Crystal record: Sc3CoGaAl2SnGe (Ima2)

Sc3CoGaAl2SnGe was built from Sc3RhGaAl2Ge2 (Amm2) by replacing 50% of the Ge by Sn in an ordered pattern, then rearranging the Sn and Ge atoms into a pattern of space group Ima2, then replacing Rh by Co.

How was it computed?
We optimised the atoms and lattice with plane-wave r2SCAN, keeping the symmetry. For comparison we relaxed it with the hybrid HSE06, PBEsol and the machine-learned potential PET-OMat-S.

Computing times, on virtual CPUs of a shared AMD EPYC server
Method | k-points | One run
r2SCAN | 5×5×5 | 2.5 min on 1 CPU
PBEsol | 5×5×5 | 81 s on 1 CPU
r2SCAN (second run) | 5×5×5 | 1.8 min on 1 CPU
HSE06 | 5×5×5 | 2.4 min on 8 CPUs
PET-OMat-S | n/a | under 1 s on 1 CPU
PBEsol+DMFT (w2dynamics) | 6×6×6 | not given
One run is the wall time to compute the 18-atom cell from scratch, at fixed geometry with those k-points, plus any analysis of its bands, orbitals and charges, which differs between methods. DMFT's k-points and times are for primitive cells, which can have fewer atoms, and one run covers its bands and all the iterations of its loop.

The properties listed below are for a state with no moment on Co. HSE06 tends to make a metal's bands too wide and its moments too large, so a GGA is often nearer to measurement. The density of states is a broadened average over interpolated bands, and can be 20% or more from the value at the Fermi level itself.

Where are the atoms?
Orthorhombic, Ima2 (No. 46), with a = 8.041 Å, b = 11.727 Å, c = 6.797 Å
Al 4b (1/4, 0.3833, 0.205), 4b (1/4, 0.6086, 0.197)
Sc 4a (0, 0, 0.977), 8c (0.011, 0.1945, 0.390)
Ga 4b (1/4, 0.0033, 0.361)
Sn 4b (3/4, 0.1690, 0.087)
Ge 4b (1/4, 0.1670, 0.085)
Co 4a (0, 0, 0.590)

What is known of its stability?
At 0 K, PET-OMat-S finds no imaginary vibration in a supercell of 36 atoms.

What does the calculation predict?
Property | Method and value
Formation energy (eV/atom) | r2SCAN gives −0.666, HSE06 gives −0.646, PBEsol gives −0.682, PET-OMat-S gives −0.638
Volume per atom (Å³) | r2SCAN gives 17.80, HSE06 gives 17.77, PBEsol gives 17.44, PET-OMat-S gives 18.19
Bulk modulus (GPa) | PET-OMat-S gives 89
Density of states within 0.4 eV of E_F (states/eV per atom) | r2SCAN gives 0.37, HSE06 gives 0.26, PBEsol gives 0.40

It has no band gap in r2SCAN. It has none in HSE06 either. Dynamical mean-field theory (PBEsol+DMFT in w2dynamics; U = 7.3 eV and J = 0.88 eV on Co d) describes the paramagnet at 600 K. Such results depend on U and J. The paramagnet is a Fermi liquid. It has a mass enhancement of 1.1 and no large unscreened d moment.